Relaxed structures: MgAgSb

In MgAgSb, every Sb atom was replaced by P, As or Bi. Each began in the structure of MgAgSb, and the atoms and the lattice relaxed within its symmetry.

MgAgP (F-43m), unstable to distortion according to a learned potential, relaxed in LDA (ABINIT):
{"group": "F-43m", "cell": {"a": 5.983}, "sites": [["Ag", "4c", 0.25, 0.25, 0.25], ["Mg", "4b", 0, 0, 0.5], ["P", "4a", 0, 0, 0]]}

MgAgBi (F-43m), held on the lattice of MgAgSb, relaxed in PBEsol (VASP):
{"group": "F-43m", "cell": {"a": 6.471}, "sites": [["Ag", "4c", 0.25, 0.25, 0.25], ["Bi", "4a", 0, 0, 0], ["Mg", "4b", 0, 0, 0.5]]}

MgAgBi (F-43m), held on the lattice of MgAgSb, relaxed in LDA (ABINIT):
{"group": "F-43m", "cell": {"a": 6.405}, "sites": [["Ag", "4c", 0.25, 0.25, 0.25], ["Bi", "4a", 0, 0, 0], ["Mg", "4b", 0, 0, 0.5]]}
